Relaxed structures: Ta2WSi6

The amount of Sn in Ta2WSi6 was varied, by putting it in place of one Si atom (next to 9 Si, 2 Ta and 3 W) in cells of 36 and 9 atoms. In each cell the atoms and the lattice relaxed.

Ta2WSi6 (C222), relaxed in r2SCAN (VASP):
{"group": "C222", "cell": {"a": 4.711, "b": 8.245, "c": 6.519}, "sites": [["Si", "4g", 0, 0.16, 0], ["Si", "8l", 0.2396, 0.0781, 0.3317], ["Ta", "4k", 0.25, 0.25, 0.6655], ["W", "2b", 0, 0.5, 0]]}

Sn substituting for Si (next to 9 Si, 2 Ta and 3 W) in Ta2WSi6 (C222), 4.17% Sn, relaxed in r2SCAN (VASP):
36
Lattice="-4.7442 0 -6.5697 4.7261 0 -6.5567 -4.7352 -8.2994 -0.0065" pbc="T T T"
Si -3.613 -7.659 -10.953
Si -1.244 -3.504 -10.959
Si -3.577 -4.749 -10.878
Si -1.145 -0.644 -10.948
Ta -3.562 -6.228 -8.754
Ta -1.19 -2.075 -8.775
Si -5.885 -7.659 -8.75
Si -1.25 -4.782 -8.733
Si -3.497 -3.482 -8.731
Si 1.118 -0.644 -8.741
Si -0.05 -7.018 -6.585
Sn -7.112 -5.515 -6.573
Si -2.377 -5.456 -6.566
W -4.694 -4.1 -6.571
W -0.059 -4.1 -6.562
Si -2.377 -2.798 -6.566
Si 2.359 -2.728 -6.56
Si -4.734 -1.354 -6.569
Si -0.019 -1.354 -6.563
W -2.377 -0.072 -6.566
W 2.359 -0.019 -6.56
Si -4.703 -7.018 -6.548
Si -3.591 -7.684 -4.399
Ta -1.191 -6.228 -4.379
Si -3.503 -4.782 -4.4
Si -1.256 -3.482 -4.401
Ta -3.563 -2.075 -4.358
Ta 1.182 -2.074 -4.355
Si -1.139 -0.649 -4.382
Ta -5.876 -6.248 -4.29
Ta -3.604 -6.248 -2.286
Si -1.176 -4.749 -2.255
Si -5.889 -7.684 -2.177
Si -3.509 -3.504 -2.174
Ta -1.191 -2.074 -2.208
Si 1.129 -0.649 -2.181

Sn substituting for Si (next to 9 Si, 2 Ta and 3 W) in Ta2WSi6 (C222), 4.17% Sn, relaxed in PBEsol (VASP):
36
Lattice="-4.7324 0 -6.5681 4.7152 0 -6.5557 -4.7238 -8.2651 -0.0062" pbc="T T T"
Si -3.599 -7.62 -10.952
Si -1.235 -3.483 -10.956
Si -3.569 -4.738 -10.878
Si -1.146 -0.648 -10.946
Ta -3.553 -6.203 -8.751
Ta -1.187 -2.066 -8.768
Si -5.874 -7.62 -8.746
Si -1.242 -4.77 -8.73
Si -3.492 -3.461 -8.73
Si 1.12 -0.648 -8.739
Si -0.049 -6.979 -6.584
Sn -7.094 -5.494 -6.571
Si -2.37 -5.444 -6.565
W -4.683 -4.088 -6.571
W -0.057 -4.088 -6.559
Si -2.37 -2.784 -6.565
Si 2.353 -2.716 -6.559
Si -4.723 -1.351 -6.568
Si -0.018 -1.351 -6.562
W -2.37 -0.071 -6.565
W 2.353 -0.016 -6.559
Si -4.691 -6.979 -6.546
Si -3.577 -7.645 -4.398
Ta -1.188 -6.203 -4.379
Si -3.499 -4.77 -4.4
Si -1.249 -3.461 -4.4
Ta -3.554 -2.066 -4.362
Ta 1.179 -2.066 -4.358
Si -1.14 -0.652 -4.381
Ta -5.862 -6.221 -4.294
Ta -3.594 -6.221 -2.28
Si -1.172 -4.738 -2.252
Si -5.879 -7.645 -2.176
Si -3.506 -3.483 -2.173
Ta -1.187 -2.066 -2.204
Si 1.132 -0.652 -2.181

Sn substituting for Si (next to 9 Si, 2 Ta and 3 W) in Ta2WSi6 (C222), 16.7% Sn, relaxed in r2SCAN (VASP):
9
Lattice="-4.8289 0 -0.0294 -2.4144 4.2414 -0.0147 -0.0408 0 -6.6537" pbc="T T T"
Si -3.705 0.642 -4.497
Ta -6.022 2.09 -4.371
Si -3.647 3.642 -4.389
Ta -3.677 2.09 -2.341
Si -6.052 3.642 -2.324
Si -1.164 0.642 -2.186
Si -4.829 1.387 -0.029
Sn -2.414 2.831 -0.015
W -4.829 4.239 -0.029

Sn substituting for Si (next to 9 Si, 2 Ta and 3 W) in Ta2WSi6 (C222), 16.7% Sn, relaxed in PBEsol (VASP):
9
Lattice="-4.8123 0 -0.0292 -2.4062 4.2223 -0.0146 -0.0405 0 -6.6455" pbc="T T T"
Si -3.688 0.647 -4.491
Ta -6.002 2.082 -4.371
Si -3.638 3.619 -4.387
Ta -3.663 2.082 -2.333
Si -6.027 3.619 -2.317
Si -1.164 0.647 -2.183
Si -4.812 1.381 -0.029
Sn -2.406 2.816 -0.015
W -4.812 4.218 -0.029
